Tetragonal Ti2MoRu4Ag from first principles

Ti2MoRu4Ag was derived from Nb2MoRu4Ag (P4/mmm; itself made from NbRu3 by substitution) by replacing Nb by Ti.

The geometry is from r2SCAN (VASP, 450 eV cutoff) under symmetry constraints. Single-point runs followed with BLYP (VASP). Values from PBEsol (GPAW) and the machine-learned potential PET-MAD-S 1.6 follow a separate relaxation.

Computing times, on virtual CPUs of a shared Intel Xeon server
Method | k-points | One run
r2SCAN (VASP) | 8×8×5 | not given
r2SCAN (GPAW) | 8×8×5 | 2.7 min on 8 CPUs
PBEsol (GPAW) | 8×8×5 | 1.8 min on 4 CPUs
BLYP (VASP) | 8×8×5 | not given
rSCAN (VASP) | 8×8×5 | not given
MS-PBEl (VASP) | 8×8×5 | not given
PET-MAD-S 1.6 | n/a | under 1 s on 1 CPU
One run is the wall time to compute the 8-atom cell from scratch, at fixed geometry with those k-points, plus any analysis of its bands, orbitals and charges, which differs between methods.

The density of states is a broadened average over interpolated bands, and can be 20% or more from the value at the Fermi level itself.

{"space_group": "P4/mmm (No. 123)", "abc_angstrom": [4.345, 4.345, 6.278], "angles": [90, 90, 90], "sites": [["Ti", "1a", 0, 0, 0], ["Ti", "1b", 0, 0, 0.5], ["Mo", "1d", 0.5, 0.5, 0.5], ["Ru", "4i", 0, 0.5, 0.2661], ["Ag", "1c", 0.5, 0.5, 0]]}

At 0 K, PET-MAD-S 1.6 finds no imaginary vibration in a supercell of 64 atoms.

Method | Formation energy (eV/atom) | Volume per atom (Å³) | Bulk modulus (GPa) | Density of states within 0.4 eV of E_F (states/eV per atom)
r2SCAN | −0.238 | 14.82 | n/a | 0.62
PBEsol | −0.179 | 14.50 | n/a | 0.68
PET-MAD-S 1.6 | −0.287 | 14.68 | 195 | n/a
BLYP | n/a | n/a | n/a | 0.68

It has no band gap in r2SCAN.